Computed properties of SnMo3Te8 (Pm)

SnMo3Te8 was built from ZrMo3Te8 (Pm; itself made from MoTe2 by substitution) by replacing Zr by Sn.

How was it computed?
We optimised the atoms and lattice with plane-wave rVV10 in the DFT code, keeping the symmetry. We then ran r2SCAN on the result.

Computing times, on virtual CPUs of a shared Intel Xeon (Granite Rapids) server
Method | k-points | One run
rVV10 | 5×9×2 | 2.6 min on 2 CPUs
r2SCAN | 5×9×2 | 3.7 min on 1 CPU
One run is the wall time to compute the 12-atom cell from scratch, at fixed geometry with those k-points, plus any analysis of its bands, orbitals and charges, which differs between methods.

A machine-learned potential finds that this structure, once disturbed, distorts and gains at least 8 meV per atom. The density of states is a broadened average over interpolated bands, and can be 20% or more from the value at the Fermi level itself. The geometry comes from the rVV10 functional, which tends to make lattice constants too large, by up to about 3%. The k-mesh alone can make changes of about 3% in the density of states, so its trend here is hardly resolved.

Where are the atoms?
Monoclinic, Pm (No. 6), with a = 6.443 Å, b = 3.617 Å, c = 14.391 Å, β = 91.0°
Sn 1b (0.748, 1/2, 0.4889)
Mo 1b (0.124, 1/2, 0.0077), 1a (0.766, 0, 0.9925), 1a (0.387, 0, 0.5074)
Te 1b (0.523, 1/2, 0.0995), 1a (0.366, 0, 0.8995), 1a (0.031, 0, 0.1447), 1b (0.858, 1/2, 0.8559), 1a (0.579, 0, 0.3278), 1b (0.430, 1/2, 0.6585), 1b (0.162, 1/2, 0.3944), 1a (0.027, 0, 0.6232)

What does the calculation predict?
Formation energy (eV/atom): rVV10 gives −0.052
Volume per atom (Å³): rVV10 gives 27.94
Density of states within 0.4 eV of E_F (states/eV per atom): rVV10 gives 0.53, r2SCAN gives 0.47

It has no band gap in rVV10, and the states at the Fermi level are mainly Te p and Mo d.